Crystal record: V3WO8 (Immm)

This crystal was built from VO2 (P42/mnm) by replacing 25% of the V by W in an ordered pattern.

Method
We optimised the atoms and lattice with plane-wave r2SCAN in VASP, keeping the symmetry. We then ran r2SCAN-L (VASP) on the result. For comparison we relaxed it with PBEsol (VASP) and the machine-learned potential PET-OMat-S.

Computing times, on virtual CPUs of a shared Intel Xeon server
Method | k-points | One run
r2SCAN (VASP) | 7×7×7 | not given
PBEsol (VASP) | 7×7×7 | not given
r2SCAN-L (VASP) | 7×7×7 | not given
PET-OMat-S | n/a | under 1 s on 1 CPU
PBEsol+DMFT (w2dynamics) | 8×8×8 | 13 min on 8 CPUs
One run is the wall time to compute the 12-atom cell from scratch, at fixed geometry with those k-points, plus any analysis of its bands, orbitals and charges, which differs between methods. DMFT's k-points and times are for primitive cells, which can have fewer atoms, and one run covers its bands and all the iterations of its loop.

r2SCAN tends to overstate a metal's moments. r2SCAN often misses the gap of magnetic compounds like this one. r2SCAN-L is an orbital-free form of r2SCAN, which takes the density's Laplacian in place of the kinetic energy density. The density of states is a broadened average over interpolated bands, and can be 20% or more from the value at the Fermi level itself. The spins were started parallel, and another order may lie lower.

Structure
data_V3WO8
_symmetry_space_group_name_H-M 'Immm'
_symmetry_Int_Tables_number 71
_cell_length_a 5.851
_cell_length_b 6.467
_cell_length_c 6.583
_cell_angle_alpha 90
_cell_angle_beta 90
_cell_angle_gamma 90
loop_
_atom_site_label
_atom_site_fract_x
_atom_site_fract_y
_atom_site_fract_z
O1 0 0.3011 0
O2 0 0.2052 0.5
O3 0.2396 0 0.1999
W1 0 0 0
V1 0.5 0 0
V2 0.2376 0 0.5

Properties
Property | r2SCAN | PBEsol | PET-OMat-S | r2SCAN-L
Formation energy (eV/atom) | −2.599 | −2.380 | n/a | n/a
Spin moment per atom (μB) | 0.42 | 0.38 | n/a | 0.42
Volume per atom (Å³) | 10.38 | 10.14 | 11.03 | n/a
Bulk modulus (GPa) | n/a | n/a | 198 | n/a
Density of states within 0.4 eV of E_F (states/eV per atom) | 0.36 | 0.50 | n/a | 0.42

It has no band gap in r2SCAN, and the states at the Fermi level are mainly V d. The hybrid HSE06 in the program VASP has no result, as it failed a test of convergence. Dynamical mean-field theory (PBEsol+DMFT in w2dynamics; U = 5.8 eV and J = 0.64 eV on V d; a static U of 8 eV on O p) describes the paramagnet at 600 K. Such results depend on U and J, and some true Mott insulators stay metals. The paramagnet is a metal whose carriers scatter off the localised d electrons of V, so no mass enhancement is given. It has unscreened d moments of up to 1.9 μB. These are doubtful, since the loop parted the V sites' d counts by 0.4 electrons, which may be an artefact of its fixed density.

Stability
At 0 K, PET-OMat-S finds no imaginary vibration at the zone centre.